Sc2InGa2N5 (P-1)

This crystal was modelled from Sc2InGa2N5 (C2/m; itself made from ScN by substitution) by rearranging the Ga and In atoms into a pattern of space group P-1.

We optimised the atoms and lattice with plane-wave PBEsol in Quantum ESPRESSO, keeping the symmetry. We then ran the hybrid HSE06 (VASP) on the result. For comparison we relaxed it with the machine-learned potential PET-OMAD-S.

Computing times, on virtual CPUs of a shared AMD EPYC server
Method | k-points | One run
PBEsol (Quantum ESPRESSO) | 4×4×3 | 7.4 min on 8 CPUs
r2SCAN (VASP) | 4×4×3 | not given
B3LYP (VASP) | 3×3×2 | not given
HSE06 (VASP) | 3×3×2 | not given
PET-OMAD-S | n/a | under 1 s on 1 CPU
One run is the wall time to compute the 20-atom cell from scratch, at fixed geometry with those k-points, plus any analysis of its bands, orbitals and charges, which differs between methods.

data_Sc2InGa2N5
_symmetry_space_group_name_H-M 'P-1'
_symmetry_Int_Tables_number 2
_cell_length_a 5.382
_cell_length_b 5.439
_cell_length_c 8.189
_cell_angle_alpha 71.71
_cell_angle_beta 72.14
_cell_angle_gamma 81.6
loop_
_atom_site_label
_atom_site_fract_x
_atom_site_fract_y
_atom_site_fract_z
N1 0.5103 0.093 0.3017
N2 0.0036 0.589 0.7964
N3 0.4991 0.6825 0.1182
N4 0.0162 0.2191 0.5929
N5 0 0 0
N6 0.5 0.5 0.5
Sc1 0.752 0.3443 0.05
Sc2 0.744 0.1564 0.4523
Ga1 0.2386 0.4581 0.3521
In1 0.2492 0.0502 0.1527
Ga2 0.2556 0.2614 0.7407

Property | Method and value
Band gap (eV) | PBEsol gives 1.84, HSE06 gives 3.09
Formation energy (eV/atom) | PBEsol gives −0.822, PET-OMAD-S gives −0.816
Volume per atom (Å³) | PBEsol gives 10.82, PET-OMAD-S gives 10.84
Bulk modulus (GPa) | PET-OMAD-S gives 195
Harmonic-mean electron mass (m_e) | PBEsol gives 0.564

In PBEsol the gap is indirect; the valence edge is mainly N p.

At 0 K, PET-OMAD-S finds it unstable, with imaginary vibration at the zone centre (down to 88i cm⁻¹).